Relaxed structures: Cu2ZnSnSe4

The Cu and Sn atoms of Cu2ZnSnSe4 were arranged in different patterns on the sites that they share. All patterns used one cell of 16 atoms with 6 of these sites, and the atoms and the lattice relaxed.

Cu2ZnSnSe4 (Fmm2), relaxed in PBE (VASP):
{"group": "Fmm2", "cell": {"a": 8.157, "b": 8.159, "c": 11.532}, "sites": [["Cu", "8b", 0.25, 0.25, 0.5], ["Se", "8c", 0, 0.2408, 0.1149], ["Se", "8d", 0.2408, 0, 0.3852], ["Sn", "4a", 0, 0, 0.75], ["Zn", "4a", 0, 0, 0.25]]}

Cu2ZnSnSe4 (Ama2), relaxed in PBE (VASP):
{"group": "Ama2", "cell": {"a": 8.141, "b": 8.218, "c": 11.535}, "sites": [["Cu", "4a", 0, 0, 0.9874], ["Cu", "4b", 0.25, 0.2326, 0.7463], ["Se", "4b", 0.25, 0.0049, 0.876], ["Se", "4b", 0.25, 0.4918, 0.8615], ["Se", "8c", 0.0032, 0.2781, 0.6307], ["Sn", "4a", 0, 0, 0.5155], ["Zn", "4b", 0.25, 0.27, 0.2519]]}

Cu2ZnSnSe4 (Aem2), relaxed in PBE (VASP):
{"group": "Aem2", "cell": {"a": 8.214, "b": 8.191, "c": 11.531}, "sites": [["Cu", "4a", 0, 0, 0.0093], ["Cu", "4c", 0.2374, 0.25, 0.7499], ["Se", "4c", 0.0084, 0.25, 0.6214], ["Se", "4c", 0.4984, 0.25, 0.6418], ["Se", "8d", 0.2266, 0.0057, 0.8698], ["Sn", "4b", 0.5, 0, 0.4886], ["Zn", "4c", 0.2223, 0.25, 0.2495]]}
